Relaxed structures: Ga3PNSb

In Ga3PNSb, every Ga atom was replaced by Al or In. Each began in the structure of Ga3PNSb, and the atoms and the lattice relaxed within its symmetry.

Al3PNSb (Imm2), held on the lattice of Ga3PNSb, relaxed in PBE (VASP):
{"group": "Imm2", "cell": {"a": 3.738, "b": 3.896, "c": 16.5}, "sites": [["Al", "2a", 0, 0, 0.023], ["Al", "2a", 0, 0, 0.3489], ["Al", "2a", 0, 0, 0.6241], ["N", "2b", 0, 0.5, 0.575], ["P", "2b", 0, 0.5, 0.9374], ["Sb", "2b", 0, 0.5, 0.2416]]}
